CoCu3 (Cmcm)

The starting structure is that of Cu (Fm-3m), with 1/4 of the Cu replaced by Co in one ordered arrangement.

How was it computed?
PBEsol: plane-wave DFT, gave the structure
MACE-MPA-0: machine-learned potential, relaxed for itself
r2SCAN: meta-GGA DFT, at the PBEsol geometry

Computing times, on virtual CPUs of a shared Intel Xeon (Granite Rapids) server
Method | k-points | One run
PBEsol | 8×8×11 | 45 s on 16 CPUs
r2SCAN | 8×8×11 | 3.6 min on 4 CPUs
MACE-MPA-0 | n/a | under 1 s on 1 CPU
One run is the wall time to compute the 8-atom cell from scratch, at fixed geometry with those k-points, plus any analysis of its bands, orbitals and charges, which differs between methods.

The density of states is a broadened average over interpolated bands, and can be 20% or more from the value at the Fermi level itself. The spins were started parallel, and another order may lie lower.

Where are the atoms?
The crystal is orthorhombic (Cmcm). Its primitive cell in JSON:
{"lattice_angstrom": [[3.6011, -3.5154, 0.0], [3.6011, 3.5154, 0.0], [0.0, 0.0, 3.5153]], "species": ["Co", "Co", "Cu", "Cu", "Cu", "Cu", "Cu", "Cu"], "fractional": [[0.6079, 0.3921, 0.75], [0.3921, 0.6079, 0.25], [0.6278, 0.882, 0.75], [0.8704, 0.1296, 0.25], [0.882, 0.6278, 0.25], [0.1296, 0.8704, 0.75], [0.118, 0.3722, 0.75], [0.3722, 0.118, 0.25]]}

What does the calculation predict?
Formation energy (eV/atom): PBEsol gives 0.113, MACE-MPA-0 gives 0.106
Spin moment per atom (μB): PBEsol gives 0.39, r2SCAN gives 0.45
Volume per atom (Å³): PBEsol gives 11.12, MACE-MPA-0 gives 11.76
Bulk modulus (GPa): MACE-MPA-0 gives 137
Density of states at E_F (states/eV per atom): PBEsol gives 0.78, r2SCAN gives 0.64

It has no band gap in PBEsol, and the states at the Fermi level are mainly Co d.

What is known of its stability?
At 0 K, MACE-MPA-0 finds no imaginary vibration in a supercell of 64 atoms. In PBEsol it is unstable against its elements.